Crystal record: PbGeSe3 (P2/m)

This crystal was derived from Ge2Se3 (R-3m) by replacing 50% of the Ge by Pb in an ordered pattern.

How was it computed?
The geometry is from rev-vdW-DF2 (VASP, 500 eV cutoff) under symmetry constraints. Single-point runs followed with r2SCAN+rVV10 (VASP).

Computing times, on virtual CPUs of a shared Intel Xeon server
Method | k-points | One run
rev-vdW-DF2 (VASP) | 12×7×5 | 2.8 min on 8 CPUs
r2SCAN+rVV10 (VASP) | 12×7×5 | 5.1 min on 12 CPUs
SCAN+rVV10 (VASP) | 12×7×5 | 3.6 min on 12 CPUs
HSE06 (VASP) | 7×4×3 | 54 min on 16 CPUs
One run is the wall time to compute the 10-atom cell from scratch, at fixed geometry with those k-points, plus any analysis of its bands, orbitals and charges, which differs between methods.

A machine-learned potential finds that this structure, once disturbed, distorts and gains at least 15 meV per atom. The density of states is a broadened average over interpolated bands, and can be 20% or more from the value at the Fermi level itself.

Where are the atoms?
The crystal is monoclinic, P2/m (No. 10), with a = 7.178 Å, b = 3.946 Å, c = 9.077 Å, β = 101.4°. Its sites are Pb 2n (0.102, 1/2, 0.791); Ge 2m (0.415, 0, 0.204); Se 1a (0, 0, 0), 1e (1/2, 1/2, 0), 2m (0.259, 0, 0.613), 2n (0.303, 1/2, 0.356).

What does the calculation predict?
Property | Method and value
Formation energy (eV/atom) | rev-vdW-DF2 gives −0.215
Volume per atom (Å³) | rev-vdW-DF2 gives 25.20
Density of states within 0.4 eV of E_F (states/eV per atom) | rev-vdW-DF2 gives 0.50, r2SCAN+rVV10 gives 0.44

It has no band gap in rev-vdW-DF2, and the states at the Fermi level are mainly Se p.